Relaxed structures: Cu2HgSnTe4

In Cu2HgSnTe4, one Cu atom in 10 was replaced by Ga or Sb. All runs used one cell of 40 atoms, in which the atoms and the lattice relaxed.

Cu2HgSnTe4 (I-42m), relaxed in HSE06 (our DFT code):
{"group": "I-42m", "cell": {"a": 6.257, "c": 12.344}, "sites": [["Cu", "4d", 0, 0.5, 0.25], ["Hg", "2a", 0, 0, 0], ["Sn", "2b", 0, 0, 0.5], ["Te", "8i", 0.2449, 0.2449, 0.3607]]}

Ga substituting for Cu in Cu2HgSnTe4 (I-42m), 1 in 10, relaxed in r2SCAN (our DFT code):
{"group": "I-4", "cell": {"a": 14.033, "c": 12.553}, "sites": [["Cu", "2c", 0, 0.5, 0.25], ["Cu", "8g", 0.098, 0.8014, 0.2481], ["Cu", "8g", 0.0992, 0.8004, 0.7472], ["Ga", "2d", 0, 0.5, 0.75], ["Hg", "2b", 0, 0, 0.5], ["Hg", "8g", 0.1132, 0.2992, 0.0064], ["Sn", "2a", 0, 0, 0], ["Sn", "8g", 0.0969, 0.2961, 0.4984], ["Te", "8g", 0.0471, 0.6548, 0.8629], ["Te", "8g", 0.0494, 0.6509, 0.3529], ["Te", "8g", 0.0503, 0.1477, 0.6442], ["Te", "8g", 0.0516, 0.1483, 0.1412], ["Te", "8g", 0.2487, 0.7487, 0.1452]]}

Ga substituting for Cu in Cu2HgSnTe4 (I-42m), 1 in 10, relaxed in PBEsol (our DFT code):
{"group": "I-4", "cell": {"a": 13.9, "c": 12.446}, "sites": [["Cu", "2c", 0, 0.5, 0.25], ["Cu", "8g", 0.0979, 0.8015, 0.2481], ["Cu", "8g", 0.0998, 0.8002, 0.7471], ["Ga", "2d", 0, 0.5, 0.75], ["Hg", "2b", 0, 0, 0.5], ["Hg", "8g", 0.1112, 0.2996, 0.0057], ["Sn", "2a", 0, 0, 0], ["Sn", "8g", 0.0969, 0.2954, 0.4979], ["Te", "8g", 0.0476, 0.6562, 0.8631], ["Te", "8g", 0.0497, 0.1468, 0.6457], ["Te", "8g", 0.0503, 0.6506, 0.3518], ["Te", "8g", 0.0521, 0.1495, 0.1428], ["Te", "8g", 0.2488, 0.7502, 0.146]]}

Ga substituting for Cu in Cu2HgSnTe4 (I-42m), 1 in 10, relaxed in SOGGA (VASP):
{"group": "I-4", "cell": {"a": 13.844, "c": 12.387}, "sites": [["Cu", "2c", 0, 0.5, 0.25], ["Cu", "8g", 0.0976, 0.8016, 0.2479], ["Cu", "8g", 0.0998, 0.7998, 0.747], ["Ga", "2d", 0, 0.5, 0.75], ["Hg", "2b", 0, 0, 0.5], ["Hg", "8g", 0.1111, 0.2998, 0.0057], ["Sn", "2a", 0, 0, 0], ["Sn", "8g", 0.0969, 0.2953, 0.4979], ["Te", "8g", 0.0474, 0.6563, 0.8632], ["Te", "8g", 0.0497, 0.1467, 0.6459], ["Te", "8g", 0.0503, 0.6507, 0.3515], ["Te", "8g", 0.0524, 0.1494, 0.1429], ["Te", "8g", 0.2486, 0.7503, 0.1463]]}

Ga substituting for Cu in Cu2HgSnTe4 (I-42m), 1 in 10, relaxed in HSE06 (our DFT code):
{"group": "I-4", "cell": {"a": 14.083, "c": 12.514}, "sites": [["Cu", "2c", 0, 0.5, 0.25], ["Cu", "8g", 0.0975, 0.8015, 0.2477], ["Cu", "8g", 0.099, 0.7998, 0.7466], ["Ga", "2d", 0, 0.5, 0.75], ["Hg", "2b", 0, 0, 0.5], ["Hg", "8g", 0.1122, 0.2992, 0.0057], ["Sn", "2a", 0, 0, 0], ["Sn", "8g", 0.0965, 0.2958, 0.4986], ["Te", "8g", 0.0477, 0.6527, 0.8646], ["Te", "8g", 0.0489, 0.6512, 0.3557], ["Te", "8g", 0.0503, 0.1481, 0.642], ["Te", "8g", 0.052, 0.1473, 0.1387], ["Te", "8g", 0.2477, 0.252, 0.3574]]}

Sb substituting for Cu in Cu2HgSnTe4 (I-42m), 1 in 10, relaxed in r2SCAN (our DFT code):
{"group": "I-4", "cell": {"a": 14.164, "c": 12.539}, "sites": [["Cu", "2c", 0, 0.5, 0.25], ["Cu", "8g", 0.0991, 0.8092, 0.7458], ["Cu", "8g", 0.1027, 0.799, 0.25], ["Hg", "2b", 0, 0, 0.5], ["Hg", "8g", 0.1148, 0.2956, 0.0101], ["Sb", "2d", 0, 0.5, 0.75], ["Sn", "2a", 0, 0, 0], ["Sn", "8g", 0.0983, 0.2954, 0.4956], ["Te", "8g", 0.0453, 0.1486, 0.1434], ["Te", "8g", 0.0502, 0.6498, 0.3531], ["Te", "8g", 0.0521, 0.1483, 0.6425], ["Te", "8g", 0.0531, 0.6732, 0.8748], ["Te", "8g", 0.2476, 0.7516, 0.6458]]}

Sb substituting for Cu in Cu2HgSnTe4 (I-42m), 1 in 10, relaxed in PBEsol (our DFT code):
{"group": "I-4", "cell": {"a": 14.033, "c": 12.412}, "sites": [["Cu", "2c", 0, 0.5, 0.25], ["Cu", "8g", 0.0999, 0.8106, 0.7443], ["Cu", "8g", 0.103, 0.7986, 0.2498], ["Hg", "2b", 0, 0, 0.5], ["Hg", "8g", 0.1126, 0.2965, 0.0084], ["Sb", "2d", 0, 0.5, 0.75], ["Sn", "2a", 0, 0, 0], ["Sn", "8g", 0.098, 0.2957, 0.4961], ["Te", "8g", 0.0452, 0.1502, 0.1445], ["Te", "8g", 0.0513, 0.6494, 0.3521], ["Te", "8g", 0.0521, 0.1472, 0.6439], ["Te", "8g", 0.0531, 0.6752, 0.8726], ["Te", "8g", 0.2476, 0.7509, 0.6462]]}

Sb substituting for Cu in Cu2HgSnTe4 (I-42m), 1 in 10, relaxed in SOGGA (VASP):
{"group": "I-4", "cell": {"a": 13.982, "c": 12.339}, "sites": [["Cu", "2c", 0, 0.5, 0.25], ["Cu", "8g", 0.0997, 0.8112, 0.7439], ["Cu", "8g", 0.1031, 0.7983, 0.2497], ["Hg", "2b", 0, 0, 0.5], ["Hg", "8g", 0.1128, 0.2965, 0.0081], ["Sb", "2d", 0, 0.5, 0.75], ["Sn", "2a", 0, 0, 0], ["Sn", "8g", 0.0978, 0.296, 0.4964], ["Te", "8g", 0.045, 0.1504, 0.1446], ["Te", "8g", 0.0513, 0.6492, 0.352], ["Te", "8g", 0.0525, 0.1471, 0.644], ["Te", "8g", 0.0529, 0.6758, 0.8723], ["Te", "8g", 0.2475, 0.7513, 0.6464]]}

Sb substituting for Cu in Cu2HgSnTe4 (I-42m), 1 in 10, relaxed in HSE06 (our DFT code):
{"group": "I-4", "cell": {"a": 14.196, "c": 12.527}, "sites": [["Cu", "2c", 0, 0.5, 0.25], ["Cu", "8g", 0.0992, 0.8074, 0.7446], ["Cu", "8g", 0.1016, 0.7996, 0.2501], ["Hg", "2b", 0, 0, 0.5], ["Hg", "8g", 0.1143, 0.296, 0.0106], ["Sb", "2d", 0, 0.5, 0.75], ["Sn", "2a", 0, 0, 0], ["Sn", "8g", 0.0983, 0.2947, 0.495], ["Te", "8g", 0.0466, 0.1475, 0.1409], ["Te", "8g", 0.0492, 0.6501, 0.3553], ["Te", "8g", 0.052, 0.1491, 0.64], ["Te", "8g", 0.0536, 0.67, 0.8764], ["Te", "8g", 0.2486, 0.7513, 0.6433]]}
